Relaxed structures: AgCu4Sn

In AgCu4Sn, one Sn atom in 4 was replaced by Ge, Cd or Sb. All runs used one cell of 24 atoms, in which the atoms and the lattice relaxed.

AgCu4Sn (F-43m), relaxed in SOGGA (VASP):
{"group": "F-43m", "cell": {"a": 6.907}, "sites": [["Ag", "4a", 0, 0, 0], ["Cu", "16e", 0.1252, 0.1252, 0.6252], ["Sn", "4c", 0.25, 0.25, 0.25]]}

Ge substituting for Sn in AgCu4Sn (F-43m), 1 in 4, relaxed in r2SCAN (VASP):
{"group": "P-43m", "cell": {"a": 6.954}, "sites": [["Ag", "4e", 0.2468, 0.2468, 0.7532], ["Cu", "4e", 0.3749, 0.3749, 0.3749], ["Cu", "12i", 0.124, 0.124, 0.3737], ["Ge", "1a", 0, 0, 0], ["Sn", "3c", 0, 0.5, 0.5]]}

Ge substituting for Sn in AgCu4Sn (F-43m), 1 in 4, relaxed in PBEsol (VASP):
{"group": "P-43m", "cell": {"a": 6.914}, "sites": [["Ag", "4e", 0.2471, 0.2471, 0.7529], ["Cu", "4e", 0.3748, 0.3748, 0.3748], ["Cu", "12i", 0.1238, 0.1238, 0.3734], ["Ge", "1a", 0, 0, 0], ["Sn", "3c", 0, 0.5, 0.5]]}

Ge substituting for Sn in AgCu4Sn (F-43m), 1 in 4, relaxed in SOGGA (VASP):
{"group": "P-43m", "cell": {"a": 6.881}, "sites": [["Ag", "4e", 0.2473, 0.2473, 0.7527], ["Cu", "4e", 0.3748, 0.3748, 0.3748], ["Cu", "12i", 0.1237, 0.1237, 0.3733], ["Ge", "1a", 0, 0, 0], ["Sn", "3c", 0, 0.5, 0.5]]}

Cd substituting for Sn in AgCu4Sn (F-43m), 1 in 4, relaxed in r2SCAN (VASP):
{"group": "P-43m", "cell": {"a": 6.978}, "sites": [["Ag", "4e", 0.245, 0.245, 0.755], ["Cd", "1a", 0, 0, 0], ["Cu", "4e", 0.3755, 0.3755, 0.3755], ["Cu", "12i", 0.1253, 0.1253, 0.3759], ["Sn", "3c", 0, 0.5, 0.5]]}

Cd substituting for Sn in AgCu4Sn (F-43m), 1 in 4, relaxed in PBEsol (VASP):
{"group": "P-43m", "cell": {"a": 6.936}, "sites": [["Ag", "4e", 0.2457, 0.2457, 0.7543], ["Cd", "1a", 0, 0, 0], ["Cu", "4e", 0.3754, 0.3754, 0.3754], ["Cu", "12i", 0.125, 0.125, 0.3755], ["Sn", "3c", 0, 0.5, 0.5]]}

Cd substituting for Sn in AgCu4Sn (F-43m), 1 in 4, relaxed in SOGGA (VASP):
{"group": "P-43m", "cell": {"a": 6.905}, "sites": [["Ag", "4e", 0.2461, 0.2461, 0.7539], ["Cd", "1a", 0, 0, 0], ["Cu", "4e", 0.3754, 0.3754, 0.3754], ["Cu", "12i", 0.1251, 0.1251, 0.3755], ["Sn", "3c", 0, 0.5, 0.5]]}

Sb substituting for Sn in AgCu4Sn (F-43m), 1 in 4, relaxed in r2SCAN (VASP):
{"group": "P-43m", "cell": {"a": 6.988}, "sites": [["Ag", "4e", 0.2517, 0.2517, 0.7483], ["Cu", "4e", 0.3752, 0.3752, 0.3752], ["Cu", "12i", 0.1252, 0.1252, 0.3765], ["Sb", "1a", 0, 0, 0], ["Sn", "3c", 0, 0.5, 0.5]]}

Sb substituting for Sn in AgCu4Sn (F-43m), 1 in 4, relaxed in PBEsol (VASP):
{"group": "P-43m", "cell": {"a": 6.948}, "sites": [["Ag", "4e", 0.2513, 0.2513, 0.7487], ["Cu", "4e", 0.3753, 0.3753, 0.3753], ["Cu", "12i", 0.1252, 0.1252, 0.3765], ["Sb", "1a", 0, 0, 0], ["Sn", "3c", 0, 0.5, 0.5]]}

Sb substituting for Sn in AgCu4Sn (F-43m), 1 in 4, relaxed in SOGGA (VASP):
{"group": "P-43m", "cell": {"a": 6.916}, "sites": [["Ag", "4e", 0.2511, 0.2511, 0.7489], ["Cu", "4e", 0.3753, 0.3753, 0.3753], ["Cu", "12i", 0.1252, 0.1252, 0.3764], ["Sb", "1a", 0, 0, 0], ["Sn", "3c", 0, 0.5, 0.5]]}
